Crystal record: TiRhPtZn (I-4m2)

The starting structure is a calculated one from the Alexandria database (agm005181257).

The geometry is from r2SCAN (our DFT code, 500 eV cutoff) under symmetry constraints. Single-point runs followed with the hybrid HISS (our DFT code). Values from PBEsol (our DFT code) and the machine-learned potential MACE-MPA-0 follow a separate relaxation.

Computing times, on virtual CPUs of a shared AMD EPYC server
Method | k-points | One run
r2SCAN (our DFT code) | 12×12×12 | 74 s on 1 CPU
r2SCAN (VASP) | 12×12×12 | not given
PBEsol (our DFT code) | 12×12×12 | 55 s on 1 CPU
r2SCAN+rVV10 (our DFT code) | 12×12×12 | 52 s on 1 CPU
HISS (our DFT code) | 11×11×11 | 47 s on 8 CPUs
HSE06 (our DFT code) | 11×11×11 | 46 s on 8 CPUs
MACE-MPA-0 | n/a | under 1 s on 1 CPU
PBEsol+DMFT (w2dynamics) | 10×10×10 | not given
One run is the wall time to compute the 4-atom cell from scratch, at fixed geometry with those k-points, plus any analysis of its bands, orbitals and charges, which differs between methods. DMFT's k-points and times are for primitive cells, which can have fewer atoms, and one run covers its bands and all the iterations of its loop.

HISS tends to make a metal's bands too wide and its moments too large, so a GGA is often nearer to measurement. HISS is a doubly range-separated hybrid on PBE, with exact exchange only at middle range. The density of states is a broadened average over interpolated bands, and can be 20% or more from the value at the Fermi level itself.

The crystal is tetragonal, I-4m2 (No. 119), with a = 4.043 Å, c = 6.984 Å. Its sites are Ti 2a (0, 0, 0); Zn 2b (0, 0, 1/2); Rh 2d (1/2, 0, 1/4); Pt 2c (0, 1/2, 1/4).

Property | Method and value
Formation energy (eV/atom) | r2SCAN gives −0.886, PBEsol gives −0.818, MACE-MPA-0 gives −0.816
Bulk modulus (GPa) | PBEsol gives 217, MACE-MPA-0 gives 195
Density of states within 0.4 eV of E_F (states/eV per atom) | r2SCAN gives 0.34, PBEsol gives 0.36, HISS gives 0.27
Shear modulus (GPa) | PBEsol gives 87, MACE-MPA-0 gives 78

At 0 K, PBEsol finds no imaginary vibration at the zone centre.